CrGaAl2 (I4/mmm)

The starting structure is a calculated one from the Alexandria database (agm002195115).

How was it computed?
Structure relaxed by PBEsol in the program Quantum ESPRESSO. Relaxed separately: the machine-learned potential PET-OMat-S, r2SCAN (GPAW) and BEEF-vdW (VASP).

Computing times, on virtual CPUs of a shared Intel Xeon server
Method | k-points | One run
PBEsol (Quantum ESPRESSO) | 9×9×4 | 2.4 min on 8 CPUs
BEEF-vdW (VASP) | 9×9×4 | not given
r2SCAN (GPAW) | 9×9×4 | not given
PET-OMat-S | n/a | under 1 s on 1 CPU
PBEsol+DMFT (w2dynamics) | 16×16×16 | not given
One run is the wall time to compute the 8-atom cell from scratch, at fixed geometry with those k-points, plus any analysis of its bands, orbitals and charges, which differs between methods. DMFT's k-points and times are for primitive cells, which can have fewer atoms, and one run covers its bands and all the iterations of its loop.

BEEF-vdW is a GGA with nonlocal correlation for dispersion forces, fitted with surface chemistry in mind. The density of states is a broadened average over interpolated bands, and can be 20% or more from the value at the Fermi level itself. Bulk CrGaAl2 was computed with one antiparallel order, which can lower its symmetry. At its relaxed geometry under PBEsol, the parallel order ends about 60 meV per magnetic atom higher, and no other order was tried.

Where are the atoms?
The crystal is tetragonal (I4/mmm). Its 8-atom cell in extended XYZ format, in Å:
8
Lattice="3.732 0 0 0 -3.732 0 0 0 -8.0379" pbc="T T T"
Al 0 -1.866 -6.028
Al 1.866 0 -6.028
Al 1.866 0 -2.009
Al 0 -1.866 -2.009
Cr 0 0 0
Cr 1.866 -1.866 -4.019
Ga 0 0 -4.019
Ga 1.866 -1.866 0

What is known of its stability?
At 0 K, PET-OMat-S finds no imaginary vibration in a supercell of 32 atoms.

What does the calculation predict?
Method | Formation energy (eV/atom) | Volume per atom (Å³) | Bulk modulus (GPa) | Density of states within 0.4 eV of E_F (states/eV per atom)
PBEsol | −0.129 | 13.99 | n/a | 0.36
PET-OMat-S | −0.107 | 14.47 | 109 | n/a
r2SCAN | −0.163 | 14.73 | n/a | 0.28
BEEF-vdW | −0.129 | 14.49 | n/a | 0.36

It has no band gap in PBEsol, and the states at the Fermi level are mainly Cr d. Dynamical mean-field theory (PBEsol+DMFT in w2dynamics; U = 4.5 eV and J = 0.7 eV on Cr d) describes the paramagnet at 600 K. Such results depend on U and J. The paramagnet is a bad metal, in which d electrons of Cr scatter too strongly to form quasiparticles, so it has no mass enhancement. It has unscreened d moments of up to 1.5 μB.